Relaxed structures: FePdNiPt

Biaxial strain was applied to FePdNiPt in the (001) plane. Positive strain is tensile. Indices refer to the conventional cell of the ordered crystal (P4/mmm). The atoms and the rest of the lattice relaxed, so that the only stress is the imposed one.

FePdNiPt (P4/mmm), spin-polarized, relaxed in PBEsol (VASP):
{"group": "P4/mmm", "cell": {"a": 3.775, "c": 7.324}, "sites": [["Fe", "2g", 0, 0, 0.2669], ["Ni", "2e", 0, 0.5, 0.5], ["Pd", "2h", 0.5, 0.5, 0.2682], ["Pt", "2f", 0, 0.5, 0]]}

FePdNiPt (P4/mmm), -2.4% biaxial strain in the (001) plane, spin-polarized, relaxed in PBEsol (VASP):
{"group": "P4/mmm", "cell": {"a": 3.685, "c": 7.546}, "sites": [["Fe", "2g", 0, 0, 0.2666], ["Ni", "2e", 0, 0.5, 0.5], ["Pd", "2h", 0.5, 0.5, 0.2673], ["Pt", "2f", 0, 0.5, 0]]}

FePdNiPt (P4/mmm), -1.2% biaxial strain in the (001) plane, spin-polarized, relaxed in PBEsol (VASP):
{"group": "P4/mmm", "cell": {"a": 3.73, "c": 7.436}, "sites": [["Fe", "2g", 0, 0, 0.2667], ["Ni", "2e", 0, 0.5, 0.5], ["Pd", "2h", 0.5, 0.5, 0.2677], ["Pt", "2f", 0, 0.5, 0]]}

FePdNiPt (P4/mmm), +1.2% biaxial strain in the (001) plane, spin-polarized, relaxed in PBEsol (VASP):
{"group": "P4/mmm", "cell": {"a": 3.82, "c": 7.211}, "sites": [["Fe", "2g", 0, 0, 0.2673], ["Ni", "2e", 0, 0.5, 0.5], ["Pd", "2h", 0.5, 0.5, 0.2689], ["Pt", "2f", 0, 0.5, 0]]}

FePdNiPt (P4/mmm), +2.4% biaxial strain in the (001) plane, spin-polarized, relaxed in PBEsol (VASP):
{"group": "P4/mmm", "cell": {"a": 3.866, "c": 7.094}, "sites": [["Fe", "2g", 0, 0, 0.2678], ["Ni", "2e", 0, 0.5, 0.5], ["Pd", "2h", 0.5, 0.5, 0.2697], ["Pt", "2f", 0, 0.5, 0]]}

FePdNiPt (P4/mmm), +2.4% biaxial strain in the (001) plane, other dimensions held, spin-polarized, relaxed in PBEsol (VASP):
{"group": "P4/mmm", "cell": {"a": 3.866, "c": 7.324}, "sites": [["Fe", "2g", 0, 0, 0.2658], ["Ni", "2e", 0, 0.5, 0.5], ["Pd", "2h", 0.5, 0.5, 0.2683], ["Pt", "2f", 0, 0.5, 0]]}
